Relaxed structures: Cd

The outermost plane of Cd on both faces of a (111) film of Cd was replaced by Ge, Sn or Sb. The film has 5 atoms in its cell. They relaxed, at the in-plane lattice that an earlier step gave it.

A (111) film of Cd, about 13 Å thick, relaxed in PBEsol (GPAW) (doubtful):
5
Lattice="3.0834 0 0 -1.5417 2.6703 0 0 0 23.1055" pbc="T T F"
Cd 1.542 0.89 6.413
Cd 0 1.78 9.02
Cd 0 0 11.553
Cd 1.542 0.89 14.085
Cd 0 1.78 16.692

A (111) film of Cd, about 13 Å thick, with Ge for the outermost Cd, relaxed in PBEsol (GPAW) (doubtful):
5
Lattice="3.0834 0 0 -1.5417 2.6703 0 0 0 23.2787" pbc="T T F"
Ge 1.542 0.89 6.834
Cd 0 1.78 9.183
Cd 0 0 11.639
Cd 1.542 0.89 14.095
Ge 0 1.78 16.445

A (111) film of Cd, about 13 Å thick, with Sn for the outermost Cd, relaxed in PBEsol (GPAW) (doubtful):
5
Lattice="3.0834 0 0 -1.5417 2.6703 0 0 0 23.2787" pbc="T T F"
Sn 1.542 0.89 6.477
Cd 0 1.78 9.139
Cd 0 0 11.639
Cd 1.542 0.89 14.139
Sn 0 1.78 16.802

A (111) film of Cd, about 13 Å thick, with Sb for the outermost Cd, relaxed in PBEsol (GPAW) (doubtful):
5
Lattice="3.0834 0 0 -1.5417 2.6703 0 0 0 23.2787" pbc="T T F"
Sb 1.542 0.89 6.337
Cd 0 1.78 9.081
Cd 0 0 11.639
Cd 1.542 0.89 14.198
Sb 0 1.78 16.942
